Relaxed structures: BaMgCuAs2

Films of BaMgCuAs2 with (100) faces were cut to different thicknesses. Each has the bulk's composition, and bare surfaces. The in-plane lattice was held at the bulk's, and all atoms relaxed.

BaMgCuAs2 (I-4m2), relaxed in PBEsol (GPAW):
{"group": "I-4m2", "cell": {"a": 4.227, "c": 12.442}, "sites": [["As", "4e", 0, 0, 0.3689], ["Ba", "2a", 0, 0, 0], ["Cu", "2d", 0, 0.5, 0.75], ["Mg", "2c", 0, 0.5, 0.25]]}

The (100) surface of BaMgCuAs2 (I-4m2), 4.2 Å film, relaxed in r2SCAN (VASP):
10
Lattice="4.2148 0 0 0 12.9832 0 0 0 15.1097" pbc="T T F"
As 2.107 1.756 5.03
Mg 0 3.203 5.014
Cu 2.107 3.434 6.766
Ba 0 0.273 7.057
As 0 4.316 7.387
As 2.107 10.808 7.723
Ba 2.107 6.765 8.052
Cu 0 9.926 8.344
As 0 8.248 10.079
Mg 2.107 9.695 10.095

The (100) surface of BaMgCuAs2 (I-4m2), 4.2 Å film, relaxed in PBEsol (GPAW):
10
Lattice="4.2266 0 0 0 12.4444 0 0 0 15.1097" pbc="T T F"
Mg 0 3.09 4.949
As 2.113 1.613 4.973
Cu 2.113 3.288 6.705
Ba 0 0.335 7.122
As 0 4.118 7.383
As 2.113 10.34 7.726
Ba 2.113 6.558 7.988
Cu 0 9.51 8.405
As 0 7.835 10.137
Mg 2.113 9.312 10.161

The (100) surface of BaMgCuAs2 (I-4m2), 6.3 Å film, relaxed in r2SCAN (VASP):
15
Lattice="4.2148 0 0 0 12.9832 0 0 0 17.2193" pbc="T T F"
As 2.107 10.509 6.158
Ba 2.107 6.978 6.414
Cu 0 9.702 6.756
Mg 0 3.205 6.961
As 2.107 1.782 7.309
Cu 2.107 3.982 8.61
As 0 5.271 8.61
As 0 8.039 8.61
Mg 2.107 9.699 8.61
Ba 0 12.525 8.61
As 2.107 1.782 9.91
Mg 0 3.205 10.258
Cu 0 9.702 10.463
Ba 2.107 6.978 10.806
As 2.107 10.509 11.061

The (100) surface of BaMgCuAs2 (I-4m2), 6.3 Å film, relaxed in PBEsol (GPAW):
15
Lattice="4.2266 0 0 0 12.4444 0 0 0 17.2193" pbc="T T F"
As 2.113 10.114 6.177
Ba 2.113 6.617 6.335
Cu 0 9.244 6.716
Mg 0 3.148 6.777
As 2.113 1.738 7.305
Cu 2.113 3.873 8.61
As 0 5.089 8.61
As 0 7.581 8.61
Mg 2.113 9.256 8.61
Ba 0 12.034 8.61
As 2.113 1.738 9.914
Mg 0 3.148 10.442
Cu 0 9.244 10.503
Ba 2.113 6.617 10.884
As 2.113 10.114 11.043

The (100) surface of BaMgCuAs2 (I-4m2), 8.4 Å film, relaxed in r2SCAN (VASP):
20
Lattice="4.2148 0 0 0 12.9832 0 0 0 19.3289" pbc="T T F"
Mg 0 3.382 6.186
As 2.107 2.109 6.259
Ba 2.107 7.103 6.737
As 2.107 10.371 6.852
Cu 0 9.496 7.572
Ba 0 12.851 7.71
Cu 2.107 3.866 7.958
As 0 5.095 8.273
As 0 7.623 9.195
Mg 2.107 9.512 9.358
Mg 0 3.02 9.971
As 2.107 1.131 10.134
As 2.107 11.586 11.056
Cu 0 10.358 11.371
Ba 2.107 6.36 11.619
Cu 2.107 3.005 11.757
As 0 3.879 12.477
Ba 0 0.611 12.592
As 0 8.601 13.07
Mg 2.107 9.874 13.143

The (100) surface of BaMgCuAs2 (I-4m2), 8.4 Å film, relaxed in PBEsol (GPAW):
20
Lattice="4.2266 0 0 0 12.4444 0 0 0 19.3289" pbc="T T F"
As 2.113 2.026 6.208
Mg 0 3.316 6.171
Ba 2.113 6.714 6.721
As 2.113 9.974 6.718
Cu 0 9.105 7.451
Ba 0 12.384 7.737
Cu 2.113 3.563 8.113
As 0 4.873 8.354
As 0 7.348 9.203
Mg 2.113 9.141 9.223
As 2.113 1.126 10.126
Mg 0 2.919 10.106
As 2.113 11.095 10.975
Cu 0 9.785 11.216
Ba 2.113 6.162 11.592
Cu 2.113 2.883 11.878
Ba 0 0.492 12.608
As 0 3.752 12.611
As 0 8.248 13.121
Mg 2.113 9.538 13.158
